Computed properties of BeCd5S4Se2 (Cm)

BeCd5S4Se2 was modelled from MgCd5S4Te2 (Cm; itself made from CdS by substitution) by replacing Te by Se, then replacing Mg by Be.

Method
Our DFT code relaxed the cell in r2SCAN, with our DFT code's soft PAW datasets, plane waves to 500 eV, Gaussian smearing of 0.02 eV. That geometry also served for G0W0@r2SCAN (VASP). A copy was also relaxed with PBEsol (our DFT code).

Computing times, on virtual CPUs of a shared AMD EPYC server
Method | k-points | One run
r2SCAN (our DFT code) | 7×7×3 | 4.3 min on 1 CPU
PBEsol (our DFT code) | 7×7×3 | 2.1 min on 1 CPU
HISS (our DFT code) | 4×4×2 | 2.4 min on 2 CPUs
HSE06 (our DFT code) | 4×4×2 | 2 min on 2 CPUs
G0W0@r2SCAN (VASP) | 3×3×1 | not given
evGW0@PBEsol (VASP) | 3×3×1 | not given
One run is the wall time to compute the 12-atom cell from scratch, at fixed geometry with those k-points, plus any analysis of its bands, orbitals and charges, which differs between methods.

The G0W0@r2SCAN gap is rough, as its basis and k-mesh aren't fully converged. The formation energy's elemental references include the S8 molecule.

Structure
data_BeCd5S4Se2
_symmetry_space_group_name_H-M 'Cm'
_symmetry_Int_Tables_number 8
_cell_length_a 15.239
_cell_length_b 4.056
_cell_length_c 9.835
_cell_angle_alpha 90
_cell_angle_beta 105.37
_cell_angle_gamma 90
loop_
_atom_site_label
_atom_site_fract_x
_atom_site_fract_y
_atom_site_fract_z
Be1 0.5558 0 0.1132
S1 0.1317 0 0.1679
S2 0.7637 0 0.9062
S3 0.8211 0 0.5127
S4 0.1 0 0.5703
Cd1 0.2677 0 0.0595
Cd2 0.6137 0 0.7251
Cd3 0.8883 0 0.7816
Cd4 0.9485 0 0.39
Cd5 0.2182 0 0.4304
Se1 0.4406 0 0.2184
Se2 0.4968 0 0.8789

Properties
Property | Method and value
Band gap (eV) | r2SCAN gives 1.59, G0W0@r2SCAN gives 2.23, PBEsol gives 1.06
Formation energy (eV/atom) | r2SCAN gives −0.796, PBEsol gives −0.623
Volume per atom (Å³) | r2SCAN gives 24.42, PBEsol gives 23.78
Mean static permittivity | r2SCAN gives 10.9

In r2SCAN the gap is direct; the valence edge is mainly Se p and S p; the conduction edge is mainly Cd s and S s. The self-consistent evGW0@PBEsol in the program VASP gives a band gap of 2.05 eV.

Stability
At 0 K, r2SCAN finds no imaginary vibration at the zone centre.